Relaxed structures: Zr5Si3

The amount of Bi in Zr5Si3 was varied, by putting it in place of one Zr atom (8-fold site) in cells of 48, 32 and 16 atoms. In each cell the atoms and the lattice relaxed.

Zr5Si3 (P63/mcm), relaxed in rSCAN (VASP):
{"group": "P6_3/mcm", "cell": {"a": 7.988, "c": 5.568}, "sites": [["Si", "6g", 0, 0.3884, 0.75], ["Zr", "4d", "1/3", "2/3", 0], ["Zr", "6g", 0, 0.2549, 0.25]]}

Bi substituting for Zr (8-fold site) in Zr5Si3 (P63/mcm), 3.33% Bi, relaxed in r2SCAN (our DFT code):
{"group": "R32", "cell": {"a": 13.896, "c": 16.743}, "sites": [["Bi", "3b", 0, 0, 0.5], ["Si", "18f", 0.0739, 0.2035, 0.2497], ["Si", "18f", 0.074, 0.2036, 0.9153], ["Si", "18f", 0.0776, 0.2117, 0.5886], ["Zr", "3a", 0, 0, 0], ["Zr", "6c", 0, 0, 0.1666], ["Zr", "6c", 0, 0, 0.3356], ["Zr", "9d", 0, 0.3321, 0], ["Zr", "9e", 0, 0.3312, 0.5], ["Zr", "18f", 0.0823, 0.5805, 0.0827], ["Zr", "18f", 0.0831, 0.8362, 0.0833], ["Zr", "18f", 0.0844, 0.8363, 0.7496]]}

Bi substituting for Zr (8-fold site) in Zr5Si3 (P63/mcm), 3.33% Bi, relaxed in PBEsol (our DFT code):
{"group": "R32", "cell": {"a": 13.781, "c": 16.563}, "sites": [["Bi", "3a", 0, 0, 0], ["Si", "18f", 0.073, 0.2031, 0.7497], ["Si", "18f", 0.0732, 0.2033, 0.4153], ["Si", "18f", 0.0768, 0.211, 0.0886], ["Zr", "3b", 0, 0, 0.5], ["Zr", "6c", 0, 0, 0.165], ["Zr", "6c", 0, 0, 0.3336], ["Zr", "9d", 0, 0.331, 0], ["Zr", "9e", 0, 0.3321, 0.5], ["Zr", "18f", 0.082, 0.5808, 0.5829], ["Zr", "18f", 0.0828, 0.8355, 0.5832], ["Zr", "18f", 0.0839, 0.8355, 0.2496]]}

Bi substituting for Zr (8-fold site) in Zr5Si3 (P63/mcm), 3.33% Bi, relaxed in HSE06 (our DFT code):
{"group": "R32", "cell": {"a": 13.846, "c": 16.684}, "sites": [["Bi", "3b", 0, 0, 0.5], ["Si", "18f", 0.0735, 0.2034, 0.2495], ["Si", "18f", 0.0736, 0.2033, 0.9151], ["Si", "18f", 0.077, 0.2114, 0.5886], ["Zr", "3a", 0, 0, 0], ["Zr", "6c", 0, 0, 0.1669], ["Zr", "6c", 0, 0, 0.3362], ["Zr", "9d", 0, 0.332, 0], ["Zr", "9e", 0, 0.3311, 0.5], ["Zr", "18f", 0.0821, 0.5805, 0.0826], ["Zr", "18f", 0.0832, 0.836, 0.0831], ["Zr", "18f", 0.0843, 0.8362, 0.7497]]}

Bi substituting for Zr (8-fold site) in Zr5Si3 (P63/mcm), 3.33% Bi, relaxed in HISS (our DFT code):
{"group": "R32", "cell": {"a": 13.819, "c": 16.673}, "sites": [["Bi", "3b", 0, 0, 0.5], ["Si", "18f", 0.0734, 0.2034, 0.2495], ["Si", "18f", 0.0735, 0.2031, 0.9151], ["Si", "18f", 0.0767, 0.2113, 0.5887], ["Zr", "3a", 0, 0, 0], ["Zr", "6c", 0, 0, 0.1671], ["Zr", "6c", 0, 0, 0.3366], ["Zr", "9d", 0, 0.332, 0], ["Zr", "9e", 0, 0.3311, 0.5], ["Zr", "18f", 0.0821, 0.5805, 0.0825], ["Zr", "18f", 0.0831, 0.8358, 0.0831], ["Zr", "18f", 0.0843, 0.8361, 0.7496]]}

Bi substituting for Zr (8-fold site) in Zr5Si3 (P63/mcm), 5% Bi, relaxed in r2SCAN (our DFT code):
{"group": "P312", "cell": {"a": 8.032, "c": 11.184}, "sites": [["Bi", "1c", "1/3", "2/3", 0], ["Si", "6l", 0.0023, 0.3897, 0.3769], ["Si", "6l", 0.3911, 0.014, 0.8672], ["Zr", "1d", "1/3", "2/3", 0.5], ["Zr", "1e", "2/3", "1/3", 0], ["Zr", "1f", "2/3", "1/3", 0.5], ["Zr", "2h", "1/3", "2/3", 0.2449], ["Zr", "2i", "2/3", "1/3", 0.2534], ["Zr", "6l", 0.0009, 0.2536, 0.1266], ["Zr", "6l", 0.255, 0.0003, 0.6247]]}

Bi substituting for Zr (8-fold site) in Zr5Si3 (P63/mcm), 5% Bi, relaxed in PBEsol (our DFT code):
{"group": "P312", "cell": {"a": 7.965, "c": 11.067}, "sites": [["Bi", "1c", "1/3", "2/3", 0], ["Si", "6l", 0.0022, 0.3909, 0.3768], ["Si", "6l", 0.3925, 0.0136, 0.8671], ["Zr", "1d", "1/3", "2/3", 0.5], ["Zr", "1e", "2/3", "1/3", 0], ["Zr", "1f", "2/3", "1/3", 0.5], ["Zr", "2h", "1/3", "2/3", 0.2458], ["Zr", "2i", "2/3", "1/3", 0.2536], ["Zr", "6l", 0.0009, 0.2522, 0.1263], ["Zr", "6l", 0.2538, 0.0002, 0.6249]]}

Bi substituting for Zr (8-fold site) in Zr5Si3 (P63/mcm), 5% Bi, relaxed in HSE06 (our DFT code):
{"group": "P312", "cell": {"a": 8.002, "c": 11.143}, "sites": [["Bi", "1c", "1/3", "2/3", 0], ["Si", "6l", 0.0022, 0.3901, 0.3771], ["Si", "6l", 0.3917, 0.0139, 0.8673], ["Zr", "1d", "1/3", "2/3", 0.5], ["Zr", "1e", "2/3", "1/3", 0], ["Zr", "1f", "2/3", "1/3", 0.5], ["Zr", "2h", "1/3", "2/3", 0.2442], ["Zr", "2i", "2/3", "1/3", 0.2532], ["Zr", "6l", 0.0006, 0.2532, 0.1269], ["Zr", "6l", 0.2548, 0.0003, 0.6246]]}

Bi substituting for Zr (8-fold site) in Zr5Si3 (P63/mcm), 5% Bi, relaxed in HISS (our DFT code):
{"group": "P312", "cell": {"a": 7.988, "c": 11.131}, "sites": [["Bi", "1c", "1/3", "2/3", 0], ["Si", "6l", 0.0021, 0.3902, 0.3771], ["Si", "6l", 0.3919, 0.0137, 0.8673], ["Zr", "1d", "1/3", "2/3", 0.5], ["Zr", "1e", "2/3", "1/3", 0], ["Zr", "1f", "2/3", "1/3", 0.5], ["Zr", "2h", "1/3", "2/3", 0.2436], ["Zr", "2i", "2/3", "1/3", 0.2531], ["Zr", "6l", 0.0003, 0.253, 0.127], ["Zr", "6l", 0.2546, 0.0002, 0.6245]]}

Bi substituting for Zr (8-fold site) in Zr5Si3 (P63/mcm), 10% Bi, relaxed in r2SCAN (our DFT code):
{"group": "P312", "cell": {"a": 8.076, "c": 5.596}, "sites": [["Bi", "1a", 0, 0, 0], ["Si", "6l", 0.0562, 0.3453, 0.7393], ["Zr", "1b", 0, 0, 0.5], ["Zr", "1c", "1/3", "2/3", 0], ["Zr", "1d", "1/3", "2/3", 0.5], ["Zr", "6l", 0.4118, 0.0791, 0.2534]]}

Bi substituting for Zr (8-fold site) in Zr5Si3 (P63/mcm), 10% Bi, relaxed in PBEsol (our DFT code):
{"group": "P312", "cell": {"a": 8.008, "c": 5.537}, "sites": [["Bi", "1a", 0, 0, 0], ["Si", "6l", 0.0576, 0.3449, 0.7386], ["Zr", "1b", 0, 0, 0.5], ["Zr", "1c", "1/3", "2/3", 0], ["Zr", "1d", "1/3", "2/3", 0.5], ["Zr", "6l", 0.4135, 0.0806, 0.2531]]}

Bi substituting for Zr (8-fold site) in Zr5Si3 (P63/mcm), 10% Bi, relaxed in rSCAN (VASP):
{"group": "P312", "cell": {"a": 8.073, "c": 5.591}, "sites": [["Bi", "1a", 0, 0, 0], ["Si", "6l", 0.0557, 0.3455, 0.7395], ["Zr", "1b", 0, 0, 0.5], ["Zr", "1c", "1/3", "2/3", 0], ["Zr", "1d", "1/3", "2/3", 0.5], ["Zr", "6l", 0.4114, 0.0789, 0.2533]]}

Bi substituting for Zr (8-fold site) in Zr5Si3 (P63/mcm), 10% Bi, relaxed in HSE06 (our DFT code):
{"group": "P312", "cell": {"a": 8.051, "c": 5.568}, "sites": [["Bi", "1c", "1/3", "2/3", 0], ["Si", "6l", 0.3901, 0.012, 0.7402], ["Zr", "1d", "1/3", "2/3", 0.5], ["Zr", "1e", "2/3", "1/3", 0], ["Zr", "1f", "2/3", "1/3", 0.5], ["Zr", "6l", 0.0003, 0.2544, 0.2536]]}

Bi substituting for Zr (8-fold site) in Zr5Si3 (P63/mcm), 10% Bi, relaxed in HISS (our DFT code):
{"group": "P312", "cell": {"a": 8.035, "c": 5.562}, "sites": [["Bi", "1a", 0, 0, 0], ["Si", "6l", 0.0571, 0.3453, 0.7404], ["Zr", "1b", 0, 0, 0.5], ["Zr", "1c", "1/3", "2/3", 0], ["Zr", "1d", "1/3", "2/3", 0.5], ["Zr", "6l", 0.4123, 0.0793, 0.2538]]}
